Relaxed structures: MgHgI2

The outermost plane of I on both faces of a (11-20) film of MgHgI2 was replaced by Cl or Br. The film has 16 atoms in its cell. They relaxed, at the in-plane lattice that an earlier step gave it.

A (11-20) film of MgHgI2, about 8 Å thick (on the ordered crystal's own axes), relaxed in rVV10:
16
Lattice="11.5109 0.0001 0 -1.4514 6.929 0 0 0 19.131" pbc="T T F"
I 9.591 1.416 5.843
I 0.468 5.513 5.843
Mg 0 0 7.231
Mg -0.726 3.465 7.26
Hg 5.03 3.465 7.572
Hg 5.755 0 8.198
I 1.386 2.086 8.468
I 8.674 4.843 8.468
I 9.399 1.378 10.663
I 0.66 5.551 10.663
Hg 5.03 3.465 10.933
Hg 5.755 0 11.559
Mg 0 0 11.871
Mg -0.726 3.465 11.9
I 1.194 2.048 13.288
I 8.866 4.881 13.288

A (11-20) film of MgHgI2, about 8 Å thick (on the ordered crystal's own axes), relaxed in r2SCAN+D3(BJ):
16
Lattice="11.5109 0.0001 0 -1.4514 6.929 0 0 0 19.131" pbc="T T F"
I 9.629 1.421 5.768
I 0.431 5.508 5.768
Mg 0 0 7.163
Mg -0.726 3.465 7.182
Hg 5.03 3.465 7.457
Hg 5.755 0 8.39
I 1.337 2.079 8.405
I 8.723 4.85 8.405
I 9.448 1.385 10.726
Hg 5.03 3.465 10.74
I 0.611 5.544 10.726
Hg 5.755 0 11.674
Mg 0 0 11.949
Mg -0.726 3.465 11.968
I 1.156 2.043 13.363
I 8.903 4.886 13.363

A (11-20) film of MgHgI2, about 8 Å thick (on the ordered crystal's own axes), with Cl for the outermost I, relaxed in rVV10:
16
Lattice="11.5109 0.0001 0 -1.4514 6.929 0 0 0 20.3336" pbc="T T F"
Cl 10.023 1.5 6.746
Cl 0.037 5.429 6.746
Mg 0 0 7.863
Mg -0.726 3.465 7.876
Hg 5.03 3.465 8.09
Hg 5.755 0 8.909
I 1.429 2.1 9.065
I 8.631 4.829 9.065
I 9.356 1.364 11.269
I 0.703 5.565 11.269
Hg 5.03 3.465 11.425
Hg 5.755 0 12.244
Mg 0 0 12.458
Mg -0.726 3.465 12.47
Cl 0.763 1.964 13.588
Cl 9.297 4.965 13.588

A (11-20) film of MgHgI2, about 8 Å thick (on the ordered crystal's own axes), with Cl for the outermost I, relaxed in r2SCAN+D3(BJ):
16
Lattice="11.5109 0.0001 0 -1.4514 6.929 0 0 0 20.3336" pbc="T T F"
Cl 10.031 1.503 6.751
Cl 0.028 5.426 6.751
Mg 0 0 7.851
Mg -0.726 3.465 7.865
Hg 5.03 3.465 8.075
Hg 5.755 0 8.99
I 1.399 2.093 9.041
I 8.66 4.836 9.041
I 9.386 1.372 11.292
Hg 5.03 3.465 11.343
I 0.674 5.557 11.292
Hg 5.755 0 12.259
Mg 0 0 12.469
Mg -0.726 3.465 12.483
Cl 0.754 1.962 13.583
Cl 9.306 4.967 13.583

A (11-20) film of MgHgI2, about 8 Å thick (on the ordered crystal's own axes), with Br for the outermost I, relaxed in rVV10:
16
Lattice="11.5109 0.0001 0 -1.4514 6.929 0 0 0 20.3336" pbc="T T F"
Br 9.843 1.464 6.609
Br 0.217 5.465 6.609
Mg 0 0 7.85
Mg -0.726 3.465 7.864
Hg 5.03 3.465 8.11
Hg 5.755 0 8.88
I 1.409 2.096 9.06
I 8.65 4.833 9.06
I 9.376 1.369 11.274
I 0.684 5.56 11.274
Hg 5.03 3.465 11.453
Hg 5.755 0 12.224
Mg 0 0 12.469
Mg -0.726 3.465 12.484
Br 0.943 2.001 13.725
Br 9.117 4.928 13.725

A (11-20) film of MgHgI2, about 8 Å thick (on the ordered crystal's own axes), with Br for the outermost I, relaxed in r2SCAN+D3(BJ):
16
Lattice="11.5109 0.0001 0 -1.4514 6.929 0 0 0 20.3336" pbc="T T F"
Br 9.866 1.47 6.602
Br 0.193 5.459 6.602
Mg 0 0 7.826
Mg -0.726 3.465 7.844
Hg 5.03 3.465 8.093
Hg 5.755 0 8.964
I 1.376 2.087 9.031
I 8.684 4.842 9.031
I 9.409 1.378 11.303
I 0.65 5.552 11.303
Hg 5.03 3.465 11.369
Hg 5.755 0 12.24
Mg 0 0 12.489
Mg -0.726 3.465 12.507
Br 0.919 1.995 13.732
Br 9.141 4.935 13.732
